Crystal record: Au2AlInS4 (P2221)

Au2AlInS4 was modelled from AgInS2 (I-42d) by making a 2 + 2 superlattice of In and Sc (001) planes, then replacing Ag by Au, then replacing Sc by Al.

PBEsol: plane-wave DFT (VASP), gave the structure
HSE06: hybrid DFT (VASP), at the PBEsol geometry
PET-MAD-S 1.6: machine-learned potential, relaxed for itself

Computing times, on virtual CPUs of a shared Intel Xeon server
Method | k-points | One run
PBEsol (VASP) | 6×6×3 | not given
r2SCAN (GPAW) | 6×6×3 | 5.7 min on 8 CPUs
MGGAC (VASP) | 6×6×3 | not given
HSE06 (VASP) | 3×4×2 | not given
PET-MAD-S 1.6 | n/a | under 1 s on 1 CPU
One run is the wall time to compute the 16-atom cell from scratch, at fixed geometry with those k-points, plus any analysis of its bands, orbitals and charges, which differs between methods.

A machine-learned potential finds that this structure, once disturbed, distorts and gains at least 56 meV per atom. The formation energy's elemental references include the S8 molecule.

Orthorhombic, P2221 (No. 17), with a = 5.750 Å, b = 11.039 Å, c = 5.529 Å
S 2a (0.191, 0, 0), 2b (0.237, 1/2, 0), 4e (0.254, 0.2333, 0.511)
Au 2d (1/2, 0.0671, 1/4), 2c (0, 0.3500, 1/4)
Al 2c (0, 0.1344, 3/4)
In 2d (1/2, 0.6254, 1/4)

Al has 4 S at 2.25 to 2.31 Å; In has 4 S at 2.47 to 2.49 Å; Au has 4 S at 2.37 to 2.73 Å.

Band gap (eV): PBEsol gives 0.63, HSE06 gives 1.58
Formation energy (eV/atom): PBEsol gives −0.439, PET-MAD-S 1.6 gives −0.569
Volume per atom (Å³): PBEsol gives 21.93, PET-MAD-S 1.6 gives 22.68
Harmonic-mean electron mass (m_e): PBEsol gives 0.213
Harmonic-mean hole mass (m_e): PBEsol gives 1.04

In PBEsol the gap is indirect; the valence edge is mainly Au d and S p.

At 0 K, PET-MAD-S 1.6 finds it unstable, with imaginary vibration at the zone centre (down to 41i cm⁻¹).